Crystal record: Co5PdGe2Si (Amm2)

Co5PdGe2Si was derived from Pt5PdGe2Si (Amm2; itself made from Pt2Ge by substitution) by replacing Pt by Co.

Method
The geometry is from PBEsol (GPAW, 650 eV cutoff) under symmetry constraints. Single-point runs followed with r2SCAN (VASP).

Computing times, on virtual CPUs of a shared server
Method | k-points | One run
PBEsol (GPAW) | 9×6×6 | 3.1 min on 8 CPUs
r2SCAN (VASP) | 9×6×6 | not given
One run is the wall time to compute the 9-atom cell from scratch, at fixed geometry with those k-points, plus any analysis of its bands, orbitals and charges, which differs between methods.

The density of states is a broadened average over interpolated bands, and can be 20% or more from the value at the Fermi level itself. The spins were started parallel, and another order may lie lower.

Structure
data_Co5PdGe2Si
_symmetry_space_group_name_H-M 'Amm2'
_symmetry_Int_Tables_number 38
_cell_length_a 3.491
_cell_length_b 10.481
_cell_length_c 5.902
_cell_angle_alpha 90
_cell_angle_beta 90
_cell_angle_gamma 90
loop_
_atom_site_label
_atom_site_fract_x
_atom_site_fract_y
_atom_site_fract_z
Si1 0.5 0 0.987
Ge1 0 0.3277 0.0046
Pd1 0.5 0 0.401
Co1 0.5 0.3011 0.3048
Co2 0 0.1224 0.1211
Co3 0 0 0.7508

Properties
Method | Formation energy (eV/atom) | Spin moment per atom (μB) | Volume per atom (Å³) | Density of states at E_F (states/eV per atom)
PBEsol | −0.257 | 0.46 | 12.00 | 0.88
r2SCAN | n/a | 0.60 | n/a | 0.36

It has no band gap in PBEsol, and the states at the Fermi level are mainly Co d. The machine-learned potential SevenNet-0 has no result, as it relaxes the crystal to another structure.